Relaxed structures: MgZn3O4

Films of MgZn3O4 with (11-20) faces were cut to different thicknesses. Each has the bulk's composition, and bare surfaces. Indices refer to the conventional cell of the ordered crystal (R3m). On the cubic axes of the simpler crystal in which Mg and Zn aren't told apart, (11-20) is of the type {110}. The in-plane lattice was held at the bulk's, and all atoms relaxed.

The (11-20) surface of MgZn3O4 (R3m), 6.5 Å film, relaxed in PBEsol (VASP):
32
Lattice="10.6619 0 0 -0.9781 5.5071 0 0 0 17.844" pbc="T T F"
O 7.244 0.251 6.546
O 4.343 1.692 6.478
O 1.426 3.044 6.484
O 9.136 4.371 6.481
Mg 7.269 4.173 6.594
Zn 5.411 0.196 6.762
Zn 2.509 1.564 6.781
Zn -0.405 2.927 6.803
Zn 1.909 4.108 8.046
Zn 9.655 5.459 8.003
O 1.911 0.301 8.126
Mg 7.739 1.328 8.09
O 9.672 1.656 8.149
Zn 4.845 2.746 8.058
O 6.783 3.046 8.1
O 3.843 4.44 8.134
O 7.272 0.293 9.744
O 4.332 1.687 9.71
O 1.422 3.055 9.718
O 9.183 4.41 9.695
Zn 2.398 1.355 9.798
Zn 10.144 2.705 9.841
Mg 7.25 4.082 9.754
Zn 4.356 5.5 9.786
Zn 0.084 0.173 11.041
Zn 4.922 2.95 11.082
Zn 2.02 4.317 11.063
Mg 7.758 1.42 11.25
O 6.755 3.005 11.298
O 1.915 0.29 11.36
O 9.625 1.617 11.363
O 3.854 4.446 11.366
